Crystal record: InGa3Al2P2As4 (P1)

This crystal was modelled from In2AlPAs2 (Imm2; itself made from InAs by substitution) by replacing 75% of the In by Ga in an ordered pattern.

Structure relaxed by PBEsol in our DFT code. Also run on that structure: the hybrid HSE06@PBE (GPAW). Relaxed separately: the machine-learned potential PET-MAD-S 1.6.

Computing times, on virtual CPUs of a shared Intel Xeon (Granite Rapids) server
Method | k-points | One run
PBEsol (our DFT code) | 4×4×4 | 3.3 min on 1 CPU
HSE06@PBE (GPAW) | 2×2×2 | not given
PET-MAD-S 1.6 | n/a | under 1 s on 1 CPU
One run is the wall time to compute the 12-atom cell from scratch, at fixed geometry with those k-points, plus any analysis of its bands, orbitals and charges, which differs between methods.

The formation energy's elemental references include orthorhombic P.

The crystal is triclinic (P1). Its primitive cell in extended XYZ format, in Å:
12
Lattice="-4.0037 -0.0027 5.6529 -4.0045 0.0027 -5.6534 2.0022 -6.0107 2.8296" pbc="T T T"
Al -4.001 -5.979 1.48
Al -2.005 -0.004 -1.346
P -3.998 -0.015 -0.01
P -6.012 -5.894 2.756
As -3.994 -4.003 -0.009
As -4.015 -4.128 5.597
As -5.914 -1.993 2.893
As -2.093 -2.003 2.914
Ga -2.004 -4.042 -1.451
Ga -2.001 -4.095 4.214
Ga -3.999 -1.956 1.383
In -0.003 -1.953 1.379

Property | Method and value
Band gap (eV) | PBEsol gives 0.99, HSE06@PBE gives 1.85
Formation energy (eV/atom) | PBEsol gives −0.357, PET-MAD-S 1.6 gives −0.504
Volume per atom (Å³) | PBEsol gives 22.67, PET-MAD-S 1.6 gives 22.85
Bulk modulus (GPa) | PET-MAD-S 1.6 gives 67
Harmonic-mean electron mass (m_e) | PBEsol gives 0.079

In PBEsol the gap is direct in this ordered cell; the valence edge is mainly As p; the conduction edge is mainly Ga s and As s.

At 0 K, PET-MAD-S 1.6 finds no imaginary vibration at the zone centre. Its PBEsol energy of mixing from In2AlPAs2 and Ga2AlPAs2 in the Cm structure is +6 meV/atom.